Relaxed structures: GaAl2PAs2

Films of GaAl2PAs2 with (100) faces were cut to different thicknesses. Each has the bulk's composition, and bare surfaces. Indices refer to the conventional cell of the ordered crystal (I-4m2). The in-plane lattice was held at the bulk's, and all atoms relaxed.

The (100) surface of GaAl2PAs2 (I-4m2), 4.0 Å film, relaxed in PBE (VASP):
12
Lattice="4.0076 0 0 0 16.9297 0 0 0 15.0038" pbc="T T F"
As 0 1.605 5.962
As 0 7.385 6.301
P 0 12.852 6.607
Al 2.004 2.589 6.966
Ga 2.004 8.299 7.387
Al 2.004 13.826 7.379
Al 0 5.361 7.625
Ga 0 16.764 7.617
Al 0 11.054 8.038
P 2.004 4.387 8.396
As 2.004 15.85 8.703
As 2.004 10.07 9.042

The (100) surface of GaAl2PAs2 (I-4m2), 6.0 Å film, relaxed in PBE (VASP):
18
Lattice="4.0076 0 0 0 16.9297 0 0 0 17.0076" pbc="T T F"
As 0 1.453 6.226
As 0 6.953 6.251
P 0 12.716 6.373
Al 2.004 2.678 6.889
Ga 2.004 8.212 6.876
Al 2.004 13.847 6.896
Ga 0 0.32 8.504
P 2.004 4.421 8.504
Al 0 5.802 8.504
As 2.004 10.093 8.504
Al 0 11.584 8.504
As 2.004 15.731 8.504
Al 2.004 2.678 10.119
Ga 2.004 8.212 10.132
Al 2.004 13.847 10.112
P 0 12.716 10.634
As 0 1.453 10.782
As 0 6.953 10.756

The (100) surface of GaAl2PAs2 (I-4m2), 8.0 Å film, relaxed in PBE (VASP):
24
Lattice="4.0076 0 0 0 16.9297 0 0 0 19.0113" pbc="T T F"
As 0 1.529 6.223
As 0 6.907 6.28
P 0 12.686 6.304
Al 2.004 13.767 6.922
Ga 2.004 8.123 6.993
Al 2.004 2.657 7.059
Ga 0 0.193 8.332
Al 0 11.476 8.341
Al 0 5.726 8.472
As 2.004 10.024 8.535
As 2.004 15.648 8.476
P 2.004 4.379 8.659
P 0 12.844 10.353
As 0 1.559 10.476
As 0 7.183 10.535
Al 2.004 14.19 10.54
Al 2.004 3.011 10.67
Ga 2.004 8.657 10.679
Al 0 11.122 11.953
Ga 0 16.587 12.019
Al 0 5.302 12.089
P 2.004 4.221 12.708
As 2.004 15.372 12.731
As 2.004 9.994 12.788
